Relaxed structures: Sn5S6Se4

Sheets with different numbers of layers were taken from layered Sn5S6Se4, stacked as in the bulk. Each sheet stands free in vacuum, and its atoms and in-plane lattice relaxed.

Sn5S6Se4 (C2/m), relaxed in rVV10 (our DFT code):
{"group": "C2/m", "cell": {"a": 13.614, "b": 3.823, "c": 14.466, "beta": 94.95}, "sites": [["S", "4i", 0.0671, 0.5, 0.6145], ["S", "4i", 0.1348, 0.5, 0.9846], ["S", "4i", 0.1645, 0, 0.419], ["Se", "4i", 0.0236, 0, 0.1785], ["Se", "4i", 0.2237, 0, 0.7755], ["Sn", "2c", 0, 0, 0.5], ["Sn", "4i", 0.0982, 0.5, 0.3033], ["Sn", "4i", 0.2018, 0, 0.0998]]}

Sn5S6Se4 (C2/m), relaxed in r2SCAN+D3(BJ) (our DFT code):
{"group": "C2/m", "cell": {"a": 13.815, "b": 3.729, "c": 14.217, "beta": 92.84}, "sites": [["S", "4i", 0.0625, 0.5, 0.613], ["S", "4i", 0.139, 0.5, 0.9859], ["S", "4i", 0.1605, 0, 0.4172], ["Se", "4i", 0.0288, 0, 0.181], ["Se", "4i", 0.229, 0, 0.7784], ["Sn", "2c", 0, 0, 0.5], ["Sn", "4i", 0.0987, 0.5, 0.3031], ["Sn", "4i", 0.2011, 0, 0.0995]]}

A sheet of Sn5S6Se4 (C2/m), 1 layer, relaxed in HSE06+D3 (VASP):
15
Lattice="3.7158 0 0 -1.8579 16.0568 0 0 0 16.2936" pbc="T T F"
Se 0 2.144 6.542
Se 1.858 11.744 6.566
S 1.858 5.377 6.7
S 0 8.529 6.723
S 0 14.974 6.713
Sn 1.858 3.253 8.128
Sn 0 6.416 8.147
Sn 1.858 16.036 8.14
Sn 1.858 9.58 8.166
Sn 0 12.853 8.154
S 0 4.304 9.571
S 1.858 7.455 9.594
S 1.858 13.916 9.581
Se 1.858 1.089 9.727
Se 0 10.689 9.752

A sheet of Sn5S6Se4 (C2/m), 1 layer, relaxed in rVV10 (our DFT code):
15
Lattice="3.8007 0 0 -1.9004 16.4049 0 0 0 16.2936" pbc="T T F"
Se 0 2.193 6.492
Se 1.9 12 6.515
S 1.9 5.494 6.66
S 0 8.712 6.682
S 0 15.298 6.672
Sn 1.9 3.325 8.129
Sn 0 6.556 8.147
Sn 1.9 16.384 8.14
Sn 1.9 9.786 8.165
Sn 0 13.132 8.154
S 0 4.399 9.612
S 1.9 7.617 9.633
S 1.9 14.218 9.621
Se 1.9 1.111 9.778
Se 0 10.918 9.801

A sheet of Sn5S6Se4 (C2/m), 1 layer, relaxed in r2SCAN+D3(BJ) (our DFT code):
15
Lattice="3.7276 0 0 -1.8638 16.0966 0 0 0 16.2936" pbc="T T F"
Se 0 2.151 6.534
Se 1.864 11.776 6.554
S 1.864 5.391 6.689
S 0 8.55 6.71
S 0 15.013 6.702
Sn 1.864 3.26 8.13
Sn 0 6.432 8.147
Sn 1.864 16.076 8.141
Sn 1.864 9.604 8.163
Sn 0 12.885 8.152
S 0 4.315 9.584
S 1.864 7.474 9.604
S 1.864 13.949 9.592
Se 1.864 1.089 9.739
Se 0 10.713 9.76

A sheet of Sn5S6Se4 (C2/m), 2 layers, relaxed in HSE06+D3 (VASP):
30
Lattice="3.7155 0 0 -1.8578 16.0581 0 0 0 22.2397" pbc="T T F"
Se 0 2.16 6.403
Se 1.858 11.749 6.407
S 1.858 5.385 6.568
S 0 8.53 6.58
S 0 14.987 6.558
Sn 1.858 3.262 7.996
Sn 0 6.422 8.014
Sn 1.858 9.589 8.014
Sn 0 12.863 7.99
Sn 1.858 16.047 7.988
S 0 4.312 9.439
S 1.858 13.921 9.419
S 1.858 7.467 9.452
Se 1.858 1.092 9.577
Se 0 10.705 9.592
Se 0 14.963 12.648
Se 0 8.518 12.662
S 0 2.143 12.787
S 1.858 5.298 12.8
S 1.858 11.747 12.821
Sn 0 0.02 14.226
Sn 1.858 3.188 14.226
Sn 0 6.348 14.244
Sn 0 12.804 14.25
Sn 1.858 9.621 14.252
S 1.858 1.079 15.66
S 0 4.225 15.672
S 0 10.68 15.682
Se 1.858 7.449 15.837
Se 1.858 13.918 15.833

A sheet of Sn5S6Se4 (C2/m), 2 layers, relaxed in rVV10 (our DFT code):
30
Lattice="3.8118 0 0 -1.9059 16.4529 0 0 0 22.2397" pbc="T T F"
Se 0 2.221 6.498
Se 1.906 12.035 6.487
S 1.906 5.519 6.672
S 0 8.739 6.688
S 0 15.363 6.655
Sn 1.906 3.349 8.14
Sn 0 13.183 8.112
Sn 1.906 16.445 8.128
Sn 0 6.578 8.156
Sn 1.906 9.826 8.158
S 0 4.424 9.627
S 1.906 7.645 9.636
S 1.906 14.259 9.59
Se 1.906 1.122 9.77
Se 0 10.978 9.78
Se 0 8.724 12.47
Se 0 15.321 12.459
S 0 2.2 12.604
S 1.906 5.422 12.612
S 1.906 12.04 12.65
Sn 0 0.02 14.082
Sn 1.906 3.268 14.084
Sn 0 6.497 14.1
Sn 1.906 9.854 14.112
Sn 0 13.115 14.128
S 1.906 1.107 15.552
S 0 4.327 15.568
S 0 10.936 15.585
Se 1.906 7.625 15.742
Se 1.906 14.264 15.752

A sheet of Sn5S6Se4 (C2/m), 2 layers, relaxed in r2SCAN+D3(BJ) (our DFT code):
30
Lattice="3.729 0 0 -1.8645 16.1032 0 0 0 22.2397" pbc="T T F"
Se 0 2.174 6.467
Se 1.864 11.783 6.463
S 1.864 5.404 6.635
S 0 8.554 6.646
S 0 15.034 6.614
Sn 1.864 3.273 8.073
Sn 0 6.441 8.094
Sn 1.864 9.619 8.088
Sn 0 12.901 8.053
Sn 1.864 16.095 8.057
S 0 4.324 9.531
S 1.864 7.489 9.543
S 1.864 13.958 9.497
Se 1.864 1.094 9.659
Se 0 10.741 9.672
Se 0 8.543 12.581
Se 0 14.999 12.567
S 0 2.147 12.697
S 1.864 5.312 12.708
S 1.864 11.781 12.743
Sn 1.864 3.196 14.146
Sn 0 0.018 14.152
Sn 0 6.363 14.167
Sn 1.864 9.645 14.183
Sn 0 12.839 14.187
S 1.864 1.083 15.594
S 0 4.233 15.604
S 0 10.706 15.626
Se 1.864 7.463 15.773
Se 1.864 13.957 15.777
